Crystal record: LaCuV2O7Cl (P4/mmm)

This crystal was modelled from LaCuTa2O7Cl (P4/mmm) by replacing Ta by V.

We optimised the atoms and lattice with plane-wave r2SCAN in VASP, keeping the symmetry. For comparison we relaxed it with PBEsol (VASP) and the machine-learned potential SevenNet-l3i5.

Computing times, on virtual CPUs of a shared Intel Xeon server
Method | k-points | One run
r2SCAN (VASP) | 9×9×3 | not given
PBEsol (VASP) | 9×9×3 | not given
HSE06 (VASP) | 5×5×2 | not given
SevenNet-l3i5 | n/a | under 1 s on 1 CPU
PBEsol+DMFT (w2dynamics) | 10×10×4 | 15 min on 8 CPUs
One run is the wall time to compute the 12-atom cell from scratch, at fixed geometry with those k-points, plus any analysis of its bands, orbitals and charges, which differs between methods. DMFT's k-points and times are for primitive cells, which can have fewer atoms, and one run covers its bands and all the iterations of its loop.

A machine-learned potential finds that this structure, once disturbed, distorts and gains at least 9 meV per atom. r2SCAN tends to overstate a metal's moments. r2SCAN often misses the gap of magnetic compounds like this one. The density of states is a broadened average over interpolated bands, and can be 20% or more from the value at the Fermi level itself. The spins were started parallel, and another order may lie lower. A review of the runs doubts the density of states from r2SCAN (VASP), as the average over energy may be far from the value at the Fermi level itself, and can even change the other way.

Property | r2SCAN | PBEsol | SevenNet-l3i5
Formation energy (eV/atom) | −2.451 | −2.285 | n/a
Spin moment per atom (μB) | 0.08 | 0.03 | n/a
Volume per atom (Å³) | 12.90 | 12.70 | 13.36
Density of states within 0.4 eV of E_F (states/eV per atom) | 0.22 | 0.30 | n/a

It has no band gap in r2SCAN, and the states at the Fermi level are mainly O p and Cu d. Dynamical mean-field theory (PBEsol+DMFT in w2dynamics; U = 9.4 eV and J = 0.98 eV on Cu d; a static U of 4 eV on Cl p and 8 eV on O p; no 4f states) describes the paramagnet at 600 K. Such results depend on U and J, and a gap is typically 0.6 eV off. The paramagnet is an insulator, whose states are 26% Cu d just below the gap and 0% just above. It has a gap of about 0.7 eV and unscreened d moments of up to 0.8 μB.

At 0 K, SevenNet-l3i5 finds it unstable, with imaginary vibration at the zone centre (down to 161i cm⁻¹).

data_LaCuV2O7Cl
_symmetry_space_group_name_H-M 'P4/mmm'
_symmetry_Int_Tables_number 123
_cell_length_a 3.667
_cell_length_b 3.667
_cell_length_c 11.505
_cell_angle_alpha 90
_cell_angle_beta 90
_cell_angle_gamma 90
loop_
_atom_site_label
_atom_site_fract_x
_atom_site_fract_y
_atom_site_fract_z
O1 0.5 0.5 0
O2 0.5 0.5 0.3397
O3 0 0.5 0.1642
Cl1 0 0 0.5
Cu1 0.5 0.5 0.5
La1 0 0 0
V1 0.5 0.5 0.1965